Relaxed structures: NiAsO2

One point defect at a time was put into NiAsO2: O vacancy (site 1 of 4); O vacancy (site 2 of 4); Ni vacancy (next to 3 As and 2 O). The perfect cell has 32 atoms. Its lattice was held, and the atoms relaxed.

NiAsO2 (P1), spin-polarized, not the ground state, relaxed in r2SCAN:
32
Lattice="-4.8897 -1.8164 -5.2045 4.6369 3.3714 -5.443 6.2888 -4.6653 0.0839" pbc="T T T"
O -0.315 0.528 -8.901
As 2.3 -0.357 -8.385
O -0.934 -1.677 -7.363
O 3.02 -1.547 -7.402
O 6.974 -1.416 -7.44
Ni 0.823 1.039 -7.429
Ni 3.158 -3.757 -7.307
As 2.746 1.453 -6.198
As 5.081 -3.343 -6.075
As 1.127 -3.473 -6.036
O 4.928 -1.763 -5.356
O 8.881 -1.633 -5.394
Ni 10.861 -1.289 -5.36
O -2.98 -2.025 -5.278
O 0.974 -1.894 -5.317
Ni 2.953 -1.55 -5.283
Ni 6.907 -1.42 -5.321
Ni -1.001 -1.681 -5.244
O 6.775 0.54 -4.681
O 2.822 0.409 -4.642
O 1.203 -4.518 -4.481
O 5.157 -4.387 -4.519
O 6.91 -2.451 -3.574
O -0.998 -2.712 -3.497
O 2.956 -2.582 -3.536
As 3.236 1.329 -3.142
As 1.617 -3.597 -2.981
As 5.571 -3.467 -3.019
Ni 4.094 -2.071 -2.064
O 0.002 0.008 -2.12
Ni 0.14 -2.202 -2.025
As 2.063 -1.787 -0.793

NiAsO2 (P1), spin-polarized, not the ground state, relaxed in PBEsol (doubtful):
32
Lattice="-4.8661 -1.8993 -5.2531 4.5456 3.2223 -5.3233 6.2204 -4.6192 0.03" pbc="T T T"
O -0.381 0.432 -8.878
As 2.169 -0.495 -8.33
O 6.895 -1.553 -7.352
Ni 0.746 1.008 -7.38
Ni 3.058 -3.737 -7.34
O -0.921 -1.805 -7.332
O 2.987 -1.679 -7.342
As 1.089 -3.614 -6.051
As 4.997 -3.489 -6.061
As 2.685 1.256 -6.101
O -2.968 -2.118 -5.362
O 0.94 -1.992 -5.372
O 4.848 -1.867 -5.382
Ni 2.895 -1.801 -5.352
Ni 6.803 -1.675 -5.362
O 8.756 -1.741 -5.392
Ni 4.491 3.07 -5.402
Ni -1.013 -1.926 -5.342
O 1.162 -4.595 -4.484
O 5.07 -4.469 -4.494
O 2.758 0.276 -4.534
O 6.666 0.401 -4.544
O -1.019 -2.665 -3.565
O 2.889 -2.54 -3.575
O 6.797 -2.414 -3.585
As 3.127 1.279 -3.067
As 1.531 -3.592 -3.016
As 5.439 -3.466 -3.026
Ni 0.108 -2.089 -2.067
Ni 4.016 -1.963 -2.077
O 0.037 -0.031 -2.069
As 2.047 -1.841 -0.787

NiAsO2 (P1), spin-polarized, not the ground state, relaxed in HSE06:
32
Lattice="-4.9039 -1.845 -5.1489 4.6734 3.447 -5.4144 6.3497 -4.8104 0.068" pbc="T T T"
O -0.297 0.522 -8.836
As 2.354 -0.356 -8.343
O 7.041 -1.376 -7.369
Ni 0.825 0.957 -7.37
Ni 4.806 1.077 -7.419
Ni 3.193 -3.974 -7.252
O -0.923 -1.616 -7.27
O 3.059 -1.496 -7.319
As 2.76 1.496 -6.166
As 1.146 -3.555 -5.999
As 5.128 -3.435 -6.049
O 8.966 -1.745 -5.367
O 1.003 -1.986 -5.268
O 4.985 -1.865 -5.317
Ni 6.976 -1.447 -5.291
Ni 10.957 -1.327 -5.34
O -2.979 -2.106 -5.219
Ni -0.988 -1.688 -5.192
Ni 2.994 -1.567 -5.241
O 6.872 0.554 -4.681
O 2.89 0.434 -4.631
O 1.276 -4.617 -4.465
O 5.258 -4.497 -4.514
O 6.974 -2.564 -3.57
O -0.989 -2.805 -3.471
O 2.993 -2.684 -3.52
As 3.276 1.368 -3.144
As 1.663 -3.683 -2.978
As 5.644 -3.562 -3.027
Ni 4.115 -2.25 -2.054
O -0.001 0.108 -2.072
As 2.068 -1.831 -0.801

A neutral O vacancy (site 1 of 4) in NiAsO2 (P1), 32-atom cell, spin-polarized, not the ground state, relaxed in PBEsol (doubtful):
31
Lattice="-4.8661 -1.8993 -5.2531 4.5456 3.2223 -5.3233 6.2204 -4.6192 0.03" pbc="T T T"
O -0.378 0.421 -8.894
As 2.184 -0.521 -8.411
O 2.982 -1.744 -7.463
Ni 0.745 0.993 -7.384
Ni 3.075 -3.751 -7.337
O -0.842 -1.755 -7.319
O 6.792 -1.622 -7.295
As 2.692 1.225 -6.124
As 1.164 -3.615 -5.966
As 4.979 -3.505 -6.022
Ni 2.888 -1.655 -5.479
O -2.968 -2.128 -5.407
O 8.733 -1.793 -5.364
Ni 4.466 3.059 -5.402
Ni -0.987 -1.927 -5.348
O 4.77 -1.9 -5.294
Ni 6.758 -1.667 -5.314
O 1.007 -1.991 -5.249
O 6.651 0.381 -4.638
O 1.201 -4.641 -4.472
O 2.786 0.234 -4.534
O 4.976 -4.46 -4.447
O -0.952 -2.742 -3.625
O 6.711 -2.415 -3.532
As 1.803 -3.54 -3.066
As 3.132 1.276 -3.077
As 5.307 -3.405 -2.981
Ni 0.112 -2.059 -2.147
O -0.087 -0.002 -2.045
Ni 4.094 -1.802 -1.932
As 2.022 -1.843 -0.878

A neutral O vacancy (site 2 of 4) in NiAsO2 (P1), 32-atom cell, spin-polarized, not the ground state, relaxed in r2SCAN (doubtful: the result may have an error that comes from the set-up or the analysis):
31
Lattice="-4.8897 -1.8164 -5.2045 4.6369 3.3714 -5.443 6.2888 -4.6653 0.0839" pbc="T T T"
O -0.325 0.506 -8.928
As 2.351 -0.342 -8.41
O -0.927 -1.674 -7.382
O 3.028 -1.538 -7.398
Ni 0.787 0.951 -7.409
Ni 3.186 -3.742 -7.291
As 2.707 1.467 -6.225
As 5.11 -3.272 -6.108
As 1.104 -3.472 -6.005
O 8.819 -1.589 -5.454
O 4.961 -1.701 -5.357
Ni 10.836 -1.284 -5.386
O -2.987 -2.03 -5.298
O 0.97 -1.869 -5.346
Ni -1.004 -1.67 -5.27
Ni 2.94 -1.538 -5.263
Ni 6.915 -1.373 -5.126
O 6.782 0.556 -4.678
O 5.207 -4.347 -4.574
O 2.769 0.43 -4.644
O 1.168 -4.522 -4.488
O -0.94 -2.737 -3.534
O 2.9 -2.575 -3.532
O 6.93 -2.458 -3.52
As 3.228 1.328 -3.15
As 5.549 -3.461 -3.024
As 1.737 -3.782 -2.885
Ni 0.182 -2.259 -2.054
Ni 4.048 -2.103 -2.058
O -0.04 0.008 -2.129
As 2.038 -1.789 -0.84

A neutral O vacancy (site 2 of 4) in NiAsO2 (P1), 32-atom cell, spin-polarized, not the ground state, relaxed in PBEsol (doubtful):
31
Lattice="-4.8661 -1.8993 -5.2531 4.5456 3.2223 -5.3233 6.2204 -4.6192 0.03" pbc="T T T"
O -0.388 0.376 -8.853
As 2.215 -0.482 -8.382
O 2.973 -1.657 -7.351
Ni 3.082 -3.705 -7.317
O -0.957 -1.859 -7.321
Ni 0.698 0.93 -7.34
As 5.005 -3.349 -6.075
As 2.643 1.296 -6.127
As 1.087 -3.638 -6.012
O 8.743 -1.681 -5.464
Ni -1.011 -1.974 -5.372
O 0.886 -1.996 -5.41
O 4.854 -1.747 -5.361
Ni 6.826 -1.574 -5.374
Ni 4.506 3.131 -5.397
O -2.91 -2.158 -5.345
Ni 2.857 -1.743 -5.291
O 6.675 0.378 -4.576
O 1.148 -4.637 -4.464
O 5.114 -4.379 -4.546
O 2.728 0.301 -4.543
O -0.933 -2.703 -3.623
O 6.847 -2.381 -3.565
O 2.78 -2.596 -3.509
As 5.491 -3.426 -3.053
As 3.111 1.258 -3.037
As 1.622 -3.824 -2.851
Ni 0.098 -2.071 -2.112
Ni 3.98 -2.069 -2.06
O 0.055 -0.023 -2.11
As 1.99 -1.875 -0.826

A neutral Ni vacancy (next to 3 As and 2 O) in NiAsO2 (P1), 32-atom cell, spin-polarized, not the ground state, relaxed in r2SCAN:
31
Lattice="-4.8897 -1.8164 -5.2045 4.6369 3.3714 -5.443 6.2888 -4.6653 0.0839" pbc="T T T"
O -0.388 0.529 -8.878
As 2.282 -0.373 -8.405
Ni 0.833 1.059 -7.451
Ni 3.193 -3.584 -7.414
O 2.977 -1.596 -7.403
O 7.011 -1.435 -7.403
O -0.948 -1.644 -7.287
As 2.754 1.421 -6.177
As 5.133 -3.312 -6.081
As 1.21 -3.575 -5.993
O 4.913 -1.74 -5.37
O 8.858 -1.663 -5.381
Ni 4.539 3.32 -5.448
O -3.027 -1.974 -5.252
O 0.971 -1.996 -5.343
Ni 6.889 -1.391 -5.299
Ni -1.018 -1.691 -5.239
Ni 2.946 -1.589 -5.212
O 6.755 0.565 -4.712
O 5.25 -4.39 -4.596
O 2.786 0.373 -4.606
O 1.211 -4.579 -4.475
O 2.998 -2.734 -3.621
O 6.83 -2.357 -3.554
O -1.006 -2.734 -3.501
As 3.197 1.287 -3.092
As 1.682 -3.598 -2.957
As 5.482 -3.457 -2.985
Ni 0.199 -2.106 -2.068
O 0.008 -0.035 -2.149
As 2.167 -1.689 -0.822

A neutral Ni vacancy (next to 3 As and 2 O) in NiAsO2 (P1), 32-atom cell, spin-polarized, not the ground state, relaxed in PBEsol (doubtful):
31
Lattice="-4.8661 -1.8993 -5.2531 4.5456 3.2223 -5.3233 6.2204 -4.6192 0.03" pbc="T T T"
O -0.424 0.458 -8.884
As 2.133 -0.521 -8.339
Ni 3.086 -3.698 -7.418
Ni 0.759 1.074 -7.404
O -0.941 -1.743 -7.274
O 2.947 -1.725 -7.328
O 6.947 -1.509 -7.325
As 5.054 -3.493 -6.073
As 2.696 1.233 -6.083
As 1.046 -3.662 -5.997
O 0.973 -2.014 -5.375
Ni 2.865 -1.932 -5.39
O 4.782 -1.883 -5.415
O 8.768 -1.752 -5.393
Ni 4.461 3.001 -5.412
O -3.062 -2.082 -5.326
Ni -1.014 -1.925 -5.308
Ni 6.776 -1.623 -5.317
O 5.18 -4.5 -4.557
O 6.703 0.421 -4.606
O 2.741 0.286 -4.506
O 1.143 -4.601 -4.447
O 2.939 -2.666 -3.693
O -1.036 -2.691 -3.54
O 6.664 -2.353 -3.522
As 1.594 -3.555 -3.011
As 5.313 -3.485 -2.984
As 3.113 1.261 -3.034
Ni 0.171 -2.014 -2.12
O 0.06 -0.061 -2.039
As 2.253 -1.715 -0.824
